Tetragonal Co2Zn2Ga from first principles

The starting structure is a calculated one from the Alexandria database (agm002970480).

The DFT code relaxed the cell in PBEsol, with the DFT code's soft PAW datasets, plane waves to 420 eV, Gaussian smearing of 0.1 eV. That geometry also served for the hybrid HSE06. A copy was also relaxed with the machine-learned potential PET-OMat-S and r2SCAN.

Computing times, on virtual CPUs of a shared AMD EPYC server
Method | k-points | One run
PBEsol | 6×6×9 | 28 s on 1 CPU
r2SCAN | 6×6×9 | 32 s on 1 CPU
HSE06 | 6×6×9 | 47 s on 8 CPUs
HISS | 6×6×9 | 45 s on 8 CPUs
PET-OMat-S | n/a | under 1 s on 1 CPU
PBEsol+DMFT (w2dynamics) | 10×6×6 | not given
One run is the wall time to compute the 10-atom cell from scratch, at fixed geometry with those k-points, plus any analysis of its bands, orbitals and charges, which differs between methods. DMFT's k-points and times are for primitive cells, which can have fewer atoms, and one run covers its bands and all the iterations of its loop.

The properties listed below are for a state with no moment on Co. HSE06 tends to make a metal's bands too wide and its moments too large, so a GGA is often nearer to measurement. The density of states is a broadened average over interpolated bands, and can be 20% or more from the value at the Fermi level itself.

Property | Method and value
Formation energy (eV/atom) | PBEsol gives −0.081, PET-OMat-S gives −0.075, r2SCAN gives 0.038
Volume per atom (Å³) | PBEsol gives 12.79, PET-OMat-S gives 13.45, r2SCAN gives 12.92
Bulk modulus (GPa) | PBEsol gives 149, PET-OMat-S gives 127, r2SCAN gives 147
Density of states at E_F (states/eV per atom) | PBEsol gives 0.44, HSE06 gives 0.24, r2SCAN gives 0.38
Shear modulus (GPa) | PBEsol gives 62, PET-OMat-S gives 55, r2SCAN gives 62
Debye temperature from elasticity (K) | PBEsol gives 390, PET-OMat-S gives 371, r2SCAN gives 390

It has no band gap in PBEsol, and the states at the Fermi level are mainly Co d. It has none in HSE06 or HISS either. Dynamical mean-field theory (PBEsol+DMFT in w2dynamics; U = 7.3 eV and J = 0.88 eV on Co d) describes the paramagnet at 600 K. Such results depend on U and J. The paramagnet is a Fermi liquid. It has a mass enhancement of 1.4 and no large unscreened d moment.

At 0 K, PBEsol finds no imaginary vibration at the zone centre.

The crystal is tetragonal (P4/mbm). Its primitive cell in POSCAR format:
Co2Zn2Ga
1.0
5.8822 0 0
0 5.8822 0
0 0 3.6955
Co Zn Ga
4 4 2
Direct
0.1365 0.6365 0
0.8635 0.3635 0
0.3635 0.1365 0
0.6365 0.8635 0
0.3398 0.8398 0.5
0.6602 0.1602 0.5
0.1602 0.3398 0.5
0.8398 0.6602 0.5
0 0 0
0.5 0.5 0